Relaxed structures: Mg3Zn3P4

In Mg3Zn3P4, every Mg atom was replaced by Cu, Cd or Hg. Each began in the structure of Mg3Zn3P4, and the atoms and the lattice relaxed within its symmetry.

Cu3Zn3P4 (P-43m), relaxed in PBE (VASP):
{"group": "P-43m", "cell": {"a": 5.534}, "sites": [["Cu", "3d", 0, 0, 0.5], ["P", "4e", 0.2325, 0.2325, 0.2325], ["Zn", "3c", 0, 0.5, 0.5]]}

Cd3Zn3P4 (P-43m), held on the lattice of Mg3Zn3P4, relaxed in PBE (VASP):
{"group": "P-43m", "cell": {"a": 5.841}, "sites": [["Cd", "3d", 0, 0, 0.5], ["P", "4e", 0.2761, 0.2761, 0.2761], ["Zn", "3c", 0, 0.5, 0.5]]}
